Relaxed structures: Sn3SiC2

Biaxial strain was applied to Sn3SiC2 in the (0001) plane. Positive strain is tensile. Indices refer to the conventional cell of the ordered crystal (P3m1). The atoms and the rest of the lattice relaxed, so that the only stress is the imposed one.

Sn3SiC2 (P3m1), -2.4% biaxial strain in the (0001) plane, relaxed in r2SCAN+rVV10:
{"group": "P3m1", "cell": {"a": 3.172, "c": 12.276}, "sites": [["C", "1b", "1/3", "2/3", 0.4964], ["C", "1b", "1/3", "2/3", 0.6169], ["Si", "1a", 0, 0, 0.676], ["Sn", "1a", 0, 0, 0.8929], ["Sn", "1c", "2/3", "1/3", 0.1649], ["Sn", "1c", "2/3", "1/3", 0.4029]]}

Sn3SiC2 (P3m1), -2.4% biaxial strain in the (0001) plane, relaxed in rVV10:
{"group": "P3m1", "cell": {"a": 3.233, "c": 12.493}, "sites": [["C", "1b", "1/3", "2/3", 0.4983], ["C", "1b", "1/3", "2/3", 0.6161], ["Si", "1a", 0, 0, 0.6759], ["Sn", "1a", 0, 0, 0.8927], ["Sn", "1c", "2/3", "1/3", 0.1636], ["Sn", "1c", "2/3", "1/3", 0.4034]]}

Sn3SiC2 (P3m1), -1.2% biaxial strain in the (0001) plane, relaxed in r2SCAN+rVV10:
{"group": "P3m1", "cell": {"a": 3.211, "c": 12.287}, "sites": [["C", "1b", "1/3", "2/3", 0.4957], ["C", "1b", "1/3", "2/3", 0.6164], ["Si", "1a", 0, 0, 0.6753], ["Sn", "1a", 0, 0, 0.8922], ["Sn", "1c", "2/3", "1/3", 0.1664], ["Sn", "1c", "2/3", "1/3", 0.404]]}

Sn3SiC2 (P3m1), -1.2% biaxial strain in the (0001) plane, relaxed in rVV10:
{"group": "P3m1", "cell": {"a": 3.272, "c": 12.485}, "sites": [["C", "1b", "1/3", "2/3", 0.4975], ["C", "1b", "1/3", "2/3", 0.6156], ["Si", "1a", 0, 0, 0.6755], ["Sn", "1a", 0, 0, 0.8925], ["Sn", "1c", "2/3", "1/3", 0.1646], ["Sn", "1c", "2/3", "1/3", 0.4042]]}

Sn3SiC2 (P3m1), +1.2% biaxial strain in the (0001) plane, relaxed in r2SCAN+rVV10:
{"group": "P3m1", "cell": {"a": 3.289, "c": 12.294}, "sites": [["C", "1b", "1/3", "2/3", 0.4945], ["C", "1b", "1/3", "2/3", 0.6154], ["Si", "1a", 0, 0, 0.6745], ["Sn", "1a", 0, 0, 0.8913], ["Sn", "1c", "2/3", "1/3", 0.1686], ["Sn", "1c", "2/3", "1/3", 0.4058]]}

Sn3SiC2 (P3m1), +1.2% biaxial strain in the (0001) plane, relaxed in rVV10:
{"group": "P3m1", "cell": {"a": 3.352, "c": 12.444}, "sites": [["C", "1b", "1/3", "2/3", 0.4963], ["C", "1b", "1/3", "2/3", 0.6149], ["Si", "1a", 0, 0, 0.6753], ["Sn", "1a", 0, 0, 0.8932], ["Sn", "1c", "2/3", "1/3", 0.165], ["Sn", "1c", "2/3", "1/3", 0.4053]]}

Sn3SiC2 (P3m1), +2.4% biaxial strain in the (0001) plane, relaxed in r2SCAN+rVV10:
{"group": "P3m1", "cell": {"a": 3.328, "c": 12.283}, "sites": [["C", "1b", "1/3", "2/3", 0.4939], ["C", "1b", "1/3", "2/3", 0.615], ["Si", "1a", 0, 0, 0.6742], ["Sn", "1a", 0, 0, 0.8913], ["Sn", "1c", "2/3", "1/3", 0.169], ["Sn", "1c", "2/3", "1/3", 0.4065]]}

Sn3SiC2 (P3m1), +2.4% biaxial strain in the (0001) plane, relaxed in rVV10:
{"group": "P3m1", "cell": {"a": 3.392, "c": 12.407}, "sites": [["C", "1b", "1/3", "2/3", 0.4958], ["C", "1b", "1/3", "2/3", 0.6146], ["Si", "1a", 0, 0, 0.6755], ["Sn", "1a", 0, 0, 0.8942], ["Sn", "1c", "2/3", "1/3", 0.1644], ["Sn", "1c", "2/3", "1/3", 0.4056]]}

Sn3SiC2 (P3m1), +2.4% biaxial strain in the (0001) plane, other dimensions held, relaxed in r2SCAN+rVV10:
{"group": "P3m1", "cell": {"a": 3.328, "c": 12.294}, "sites": [["C", "1b", "1/3", "2/3", 0.4939], ["C", "1b", "1/3", "2/3", 0.6149], ["Si", "1a", 0, 0, 0.6741], ["Sn", "1a", 0, 0, 0.8911], ["Sn", "1c", "2/3", "1/3", 0.1693], ["Sn", "1c", "2/3", "1/3", 0.4066]]}

Sn3SiC2 (P3m1), +2.4% biaxial strain in the (0001) plane, other dimensions held, relaxed in rVV10:
{"group": "P3m1", "cell": {"a": 3.392, "c": 12.47}, "sites": [["C", "1b", "1/3", "2/3", 0.4959], ["C", "1b", "1/3", "2/3", 0.6141], ["Si", "1a", 0, 0, 0.6749], ["Sn", "1a", 0, 0, 0.8927], ["Sn", "1c", "2/3", "1/3", 0.1662], ["Sn", "1c", "2/3", "1/3", 0.4062]]}
